Relaxed structures: BaPbO3

In BaPbO3, a fraction x of the Pb atoms was replaced by Sn. Every composition used one cell of 10 atoms with 2 of these sites, and the atoms and the lattice relaxed.

BaPbO3 (Imma), relaxed in vdW-DF-cx (VASP):
{"group": "Imma", "cell": {"a": 6.05, "b": 8.556, "c": 6.156}, "sites": [["Ba", "4e", 0, 0.25, 0.5071], ["O", "4e", 0, 0.25, 0.0771], ["O", "8g", 0.25, 0.0446, 0.75], ["Pb", "4a", 0, 0, 0]]}

BaPbO3 (Imma), relaxed in HSEsol (VASP):
{"group": "Imma", "cell": {"a": 5.966, "b": 8.417, "c": 6.032}, "sites": [["Ba", "4e", 0, 0.25, 0.9953], ["O", "4e", 0, 0.25, 0.4355], ["O", "8g", 0.25, 0.0356, 0.75], ["Pb", "4b", 0, 0, 0.5]]}

BaPbO3 (Imma), relaxed in LDA (SIESTA):
{"group": "Imma", "cell": {"a": 5.981, "b": 8.501, "c": 6.118}, "sites": [["Ba", "4e", 0, 0.25, 0.9924], ["O", "4e", 0, 0.25, 0.4209], ["O", "8g", 0.25, 0.0476, 0.75], ["Pb", "4b", 0, 0, 0.5]]}

Ba2SnPbO6 (C2/m), relaxed in PBEsol (our DFT code):
{"group": "C2/m", "cell": {"a": 10.276, "b": 5.926, "c": 5.987, "beta": 125.52}, "sites": [["Ba", "4i", 0.2495, 0, 0.2462], ["O", "4i", 0.2438, 0.5, 0.3013], ["O", "8j", 0.0315, 0.2554, 0.7882], ["Pb", "2c", 0, 0, 0.5], ["Sn", "2b", 0, 0.5, 0]]}

Ba2SnPbO6 (C2/m), relaxed in vdW-DF-cx (VASP):
{"group": "C2/m", "cell": {"a": 10.318, "b": 5.948, "c": 6.017, "beta": 125.55}, "sites": [["Ba", "4i", 0.2495, 0.5, 0.2462], ["O", "4i", 0.2432, 0, 0.3027], ["O", "8j", 0.0326, 0.2442, 0.7898], ["Pb", "2d", 0, 0.5, 0.5], ["Sn", "2a", 0, 0, 0]]}

Ba2SnPbO6 (C2/m), relaxed in r2SCAN (our DFT code):
{"group": "C2/m", "cell": {"a": 10.303, "b": 5.946, "c": 5.982, "beta": 125.44}, "sites": [["Ba", "4i", 0.2498, 0.5, 0.2483], ["O", "4i", 0.244, 0, 0.2874], ["O", "8j", 0.0228, 0.2443, 0.7792], ["Pb", "2d", 0, 0.5, 0.5], ["Sn", "2a", 0, 0, 0]]}

Ba2SnPbO6 (C2/m), relaxed in HSEsol (VASP):
{"group": "C2/m", "cell": {"a": 10.177, "b": 5.875, "c": 5.909, "beta": 125.45}, "sites": [["Ba", "4i", 0.2498, 0.5, 0.2483], ["O", "4i", 0.2448, 0, 0.2892], ["O", "8j", 0.0233, 0.2451, 0.7788], ["Pb", "2d", 0, 0.5, 0.5], ["Sn", "2a", 0, 0, 0]]}

Ba2SnPbO6 (C2/m), relaxed in LDA (SIESTA):
{"group": "C2/m", "cell": {"a": 10.253, "b": 5.894, "c": 5.992, "beta": 125.57}, "sites": [["Ba", "4i", 0.2494, 0, 0.2454], ["O", "4i", 0.2435, 0.5, 0.3073], ["O", "8j", 0.036, 0.2552, 0.7931], ["Pb", "2c", 0, 0, 0.5], ["Sn", "2b", 0, 0.5, 0]]}

BaSnO3 (Imma), relaxed in vdW-DF-cx (VASP):
{"group": "Imma", "cell": {"a": 5.845, "b": 8.266, "c": 5.846}, "sites": [["Ba", "4e", 0, 0.25, 0], ["O", "4e", 0, 0.25, 0.4917], ["O", "8g", 0.25, 0.0042, 0.75], ["Sn", "4b", 0, 0, 0.5]]}

BaSnO3 (started in Imma), relaxed in r2SCAN (our DFT code):
{"group": "Pm-3m", "cell": {"a": 4.131}, "sites": [["Ba", "1b", 0.5, 0.5, 0.5], ["O", "3d", 0, 0, 0.5], ["Sn", "1a", 0, 0, 0]]}

BaSnO3 (Imma), relaxed in HSE06 (our DFT code):
{"group": "Imma", "cell": {"a": 5.829, "b": 8.244, "c": 5.829}, "sites": [["Ba", "4e", 0, 0.25, 0], ["O", "4e", 0, 0.25, 0.5002], ["O", "8g", 0.25, 0.0001, 0.25], ["Sn", "4b", 0, 0, 0.5]]}

BaSnO3 (Imma), relaxed in HSEsol (VASP):
{"group": "Imma", "cell": {"a": 5.786, "b": 8.182, "c": 5.785}, "sites": [["Ba", "4e", 0, 0.25, 0], ["O", "4e", 0, 0.25, 0.4998], ["O", "8g", 0.25, 0.0001, 0.75], ["Sn", "4b", 0, 0, 0.5]]}

BaSnO3 (Imma), relaxed in LDA (SIESTA):
{"group": "Imma", "cell": {"a": 5.805, "b": 8.203, "c": 5.835}, "sites": [["Ba", "4e", 0, 0.25, 0.9994], ["O", "4e", 0, 0.25, 0.466], ["O", "8g", 0.25, 0.0176, 0.75], ["Sn", "4b", 0, 0, 0.5]]}
